Relaxed structures: Ag4Sn2Se5

In Ag4Sn2Se5, one Sn atom in 6 was replaced by Ga, Sb or Bi. All runs used one cell of 33 atoms, in which the atoms and the lattice relaxed.

Ag4Sn2Se5 (C2/m), relaxed in r2SCAN:
{"group": "C2/m", "cell": {"a": 7.26, "b": 4.192, "c": 18.435, "beta": 97.56}, "sites": [["Ag", "4i", 0.0863, 0, 0.2583], ["Ag", "4i", 0.1845, 0, 0.554], ["Se", "2a", 0, 0, 0], ["Se", "4i", 0.1327, 0, 0.3979], ["Se", "4i", 0.2296, 0.5, 0.1885], ["Sn", "4i", 0.1342, 0.5, 0.9028]]}

Ag4Sn2Se5 (C2/m), relaxed in PBEsol:
{"group": "C2/m", "cell": {"a": 7.183, "b": 4.149, "c": 18.113, "beta": 97.6}, "sites": [["Ag", "4i", 0.0857, 0, 0.2566], ["Ag", "4i", 0.1836, 0, 0.5515], ["Se", "2a", 0, 0, 0], ["Se", "4i", 0.1327, 0, 0.3973], ["Se", "4i", 0.2306, 0.5, 0.1916], ["Sn", "4i", 0.1341, 0.5, 0.9024]]}

Ga substituting for Sn in Ag4Sn2Se5 (C2/m), 1 in 6, relaxed in r2SCAN:
33
Lattice="-6.246 -3.6061 0.005 0.0006 -7.2133 0.0025 2.0712 1.1958 18.2373" pbc="T T T"
Se -4.319 -7.302 0.123
Se 0.003 -7.032 0.12
Se -1.923 -3.695 0.12
Ga 0.014 -4.801 1.737
Sn -4.156 -4.802 1.781
Sn -2.073 -1.198 1.778
Se -4.349 -9.507 3.305
Se -1.891 -5.901 3.301
Se 0.003 -2.62 3.3
Ag -4.078 -7.163 4.667
Ag -2.132 -3.566 4.677
Ag 0.009 -0.064 4.674
Se -4.114 -7.185 7.218
Se -2.177 -3.582 7.222
Se -0.026 -0.095 7.219
Ag -4.265 -9.586 8.11
Ag -2.03 -5.981 8.123
Ag -0.023 -2.508 8.105
Ag -4.174 -7.219 10.075
Ag -0.004 -7.208 10.103
Ag -2.08 -3.613 10.103
Se -2.1 -6.021 10.997
Se -4.161 -2.403 10.994
Se 0.003 -2.403 10.991
Ag -2.052 -5.994 13.543
Ag -4.181 -2.444 13.539
Ag -0.043 -2.4 13.537
Se -2.097 -3.61 14.845
Se -0.01 -0.011 14.842
Se -4.17 -7.217 14.929
Sn -2.092 -8.417 16.536
Sn -4.171 -4.817 16.536
Sn 0 -4.809 16.529

Ga substituting for Sn in Ag4Sn2Se5 (C2/m), 1 in 6, relaxed in PBEsol:
33
Lattice="-6.1677 -3.5609 0.0015 0.0008 -7.1232 0.0007 2.0527 1.1851 17.9328" pbc="T T T"
Se -4.217 -7.184 0.084
Se 0.001 -7 0.085
Se -1.949 -3.623 0.085
Ga 0 -4.749 1.681
Sn -4.111 -4.749 1.793
Sn -2.056 -1.186 1.792
Se -4.291 -9.393 3.335
Se -1.877 -5.833 3.335
Se 0 -2.582 3.334
Ag -3.962 -7.036 4.557
Ag -2.204 -3.475 4.556
Ag 0.001 -0.171 4.555
Se -4.084 -7.107 7.083
Se -2.091 -3.545 7.081
Se -0.003 -0.039 7.08
Ag -4.146 -9.482 8.037
Ag -2.026 -5.919 8.034
Ag -0.004 -2.413 8.035
Ag -4.094 -7.113 9.852
Ag -2.074 -3.552 9.863
Ag -0.001 -0.021 9.862
Se -4.126 -9.486 10.819
Se -2.044 -5.929 10.819
Se 0.003 -2.393 10.817
Ag -4.117 -9.499 13.34
Ag -2.054 -5.935 13.34
Ag -0.004 -2.378 13.338
Se -2.062 -3.561 14.539
Se -0.003 -0.005 14.539
Se -4.111 -7.123 14.598
Sn -0.017 -4.759 16.252
Sn -4.114 -4.733 16.255
Sn -2.044 -1.197 16.254

Sb substituting for Sn in Ag4Sn2Se5 (C2/m), 1 in 6, relaxed in r2SCAN:
33
Lattice="-6.3155 -3.6462 0.0006 -0.0004 -7.2918 0.0003 2.104 1.2147 18.2134" pbc="T T T"
Se -4.278 -7.331 0.045
Se 0 -7.218 0.04
Se -2.041 -3.682 0.04
Sb 0.013 -4.854 1.703
Sn -2.095 -8.5 1.794
Sn -4.199 -4.856 1.794
Se -4.239 -9.705 3.427
Se -2.081 -6.062 3.429
Se 0.001 -2.463 3.426
Ag -4.2 -7.286 4.703
Ag -2.1 -3.642 4.699
Ag 0.006 0.003 4.699
Se -4.194 -7.282 7.256
Se -2.141 -3.636 7.252
Se -0.009 -0.036 7.251
Ag -4.248 -9.712 8.086
Ag -2.086 -6.065 8.086
Ag -0.01 -2.468 8.085
Ag -4.224 -7.3 10.118
Ag -0.006 -7.286 10.117
Ag -2.103 -3.654 10.117
Se -2.119 -6.084 10.958
Se -4.21 -2.436 10.958
Se -0.004 -2.427 10.957
Ag -2.074 -6.058 13.507
Ag -4.21 -2.458 13.508
Ag -0.023 -2.417 13.507
Se -4.213 -7.293 14.833
Se -2.108 -3.647 14.766
Se -0.002 -0.002 14.766
Sn -2.105 -8.504 16.429
Sn -4.207 -4.862 16.429
Sn 0.014 -4.853 16.429

Sb substituting for Sn in Ag4Sn2Se5 (C2/m), 1 in 6, relaxed in PBEsol:
33
Lattice="-6.2514 -3.6093 -0.0001 0 -7.2186 0 2.084 1.2032 17.8573" pbc="T T T"
Se -4.212 -7.244 0.035
Se 0 -7.166 0.035
Se -2.038 -3.636 0.035
Sb 0.001 -4.812 1.697
Sn -4.168 -4.812 1.753
Sn -2.084 -1.204 1.753
Se -4.209 -9.6 3.41
Se -2.042 -5.991 3.41
Se 0.001 -2.454 3.41
Ag -4.142 -7.204 4.569
Ag -2.106 -3.597 4.571
Ag -0.001 -0.026 4.571
Se -4.14 -7.203 7.1
Se -2.114 -3.593 7.1
Se -0.002 -0.034 7.1
Ag -4.199 -9.608 7.978
Ag -2.055 -5.999 7.979
Ag -0.001 -2.442 7.978
Ag -4.171 -7.221 9.87
Ag 0.001 -7.212 9.875
Ag -2.077 -3.611 9.875
Se -2.089 -6.018 10.756
Se -4.162 -2.405 10.755
Se 0.003 -2.402 10.755
Ag -2.073 -6.009 13.285
Ag -4.169 -2.418 13.284
Ag -0.011 -2.401 13.284
Se -2.084 -3.609 14.427
Se 0 0 14.427
Se -4.167 -7.218 14.474
Sn -4.168 -4.811 16.102
Sn -0.002 -4.813 16.101
Sn -2.082 -1.204 16.102

Bi substituting for Sn in Ag4Sn2Se5 (C2/m), 1 in 6, relaxed in r2SCAN:
33
Lattice="-6.331 -3.6552 -0.0043 0.0011 -7.3123 -0.0022 2.1196 1.2238 18.2239" pbc="T T T"
Se -4.251 -7.329 0.013
Se 0.003 -7.274 0.015
Se -2.076 -3.674 0.015
Bi 0.008 -4.871 1.745
Sn -4.213 -4.87 1.771
Sn -2.103 -1.214 1.773
Se -2.121 -6.1 3.45
Se -4.212 -2.442 3.451
Se 0 -2.427 3.453
Ag -4.253 -7.331 4.717
Ag 0.002 -7.27 4.716
Ag -2.073 -3.677 4.716
Se -4.195 -7.297 7.27
Se -2.13 -3.64 7.268
Se 0.004 -0.025 7.27
Ag -4.24 -9.734 8.082
Ag -2.081 -6.077 8.08
Ag 0.003 -2.463 8.086
Ag -4.245 -7.326 10.137
Ag -0.015 -7.312 10.133
Ag -2.118 -3.67 10.133
Se -2.132 -6.106 10.957
Se -4.229 -2.449 10.958
Se -0.015 -2.439 10.96
Ag -2.059 -6.064 13.506
Ag -4.198 -2.449 13.509
Ag 0.001 -2.412 13.512
Se -4.205 -7.303 14.806
Se -2.097 -3.648 14.76
Se 0.013 0.008 14.762
Sn -2.096 -8.512 16.41
Sn -4.198 -4.872 16.41
Sn 0.034 -4.856 16.413

Bi substituting for Sn in Ag4Sn2Se5 (C2/m), 1 in 6, relaxed in PBEsol:
33
Lattice="-6.2653 -3.6173 -0.0001 0.0001 -7.2348 -0.0001 2.0887 1.2059 17.8667" pbc="T T T"
Se -4.192 -7.244 0.01
Se 0.002 -7.212 0.011
Se -2.068 -3.627 0.011
Sn -4.178 -4.824 1.736
Bi -0.002 -4.824 1.74
Sn -2.09 -1.206 1.736
Se -2.099 -6.035 3.443
Se -4.161 -2.418 3.443
Se 0.002 -2.395 3.443
Ag -4.212 -7.255 4.587
Ag 0.001 -7.199 4.587
Ag -2.057 -3.635 4.587
Se -4.154 -7.221 7.117
Se -2.114 -3.604 7.117
Se -0.001 -0.028 7.117
Ag -4.203 -9.633 7.985
Ag -2.065 -6.016 7.986
Ag -0.001 -2.441 7.985
Ag -4.185 -7.239 9.887
Ag 0.001 -7.224 9.885
Ag -2.079 -3.622 9.885
Se -2.096 -6.033 10.76
Se -4.169 -2.414 10.759
Se 0.002 -2.403 10.759
Ag -2.081 -6.025 13.29
Ag -4.176 -2.423 13.289
Ag -0.01 -2.405 13.289
Se 0.002 -7.233 14.423
Se -2.086 -3.617 14.423
Se -4.175 -7.234 14.452
Sn -2.094 -8.438 16.086
Sn -4.178 -4.829 16.086
Sn 0.003 -4.821 16.086
